Crystal record: LaGdAs2O8 (I-4m2)

The starting structure is that of LaVO4 (I4_1/amd), with half of the La replaced by Gd and V replaced by As in one ordered arrangement.

How was it computed?
The geometry is from PBEsol (VASP, 520 eV cutoff) under symmetry constraints. Single-point runs followed with the hybrid r2SCANh (VASP). Values from the machine-learned potential SevenNet-0 follow a separate relaxation.

Computing times, on virtual CPUs of a shared server
Method | k-points | One run
PBEsol (VASP) | 5×5×5 | 2.2 min on 12 CPUs
r2SCAN+rVV10 (VASP) | 5×5×5 | 10 min on 4 CPUs
r2SCANh (VASP) | 3×3×3 | 7.7 min on 16 CPUs
SevenNet-0 | n/a | under 1 s on 1 CPU
One run is the wall time to compute the 12-atom cell from scratch, at fixed geometry with those k-points, plus any analysis of its bands, orbitals and charges, which differs between methods.

PBEsol: Without U the 4f levels lie too near the Fermi level. r2SCANh: An open 4f shell can settle in one of several states. The spins were started parallel, and another order may lie lower.

Where are the atoms?
Tetragonal, I-4m2 (No. 119), with a = 7.272 Å, c = 6.449 Å
O 8i (0.177, 0, 0.175), 8i (0, 0.317, 0.417)
As 2c (0, 1/2, 1/4), 2a (0, 0, 0)
La 2d (1/2, 0, 1/4)
Gd 2b (0, 0, 1/2)

La has 8 O at 2.40 to 2.53 Å; Gd has 8 O at 2.36 to 2.46 Å; As has 4 O at 1.71 Å.

What does the calculation predict?
Property | PBEsol | r2SCANh | SevenNet-0
Band gap (eV) | 3.46 | 5.37 | n/a
Formation energy (eV/atom) | −2.435 | n/a | −2.391
Spin moment per atom (μB) | 0.58 | 0.58 | n/a
Volume per atom (Å³) | 14.21 | n/a | 14.74
Bulk modulus (GPa) | n/a | n/a | 112

In PBEsol the valence edge is mainly O p; the conduction edge is mainly Gd f.

What is known of its stability?
At 0 K, SevenNet-0 finds no imaginary vibration at the zone centre.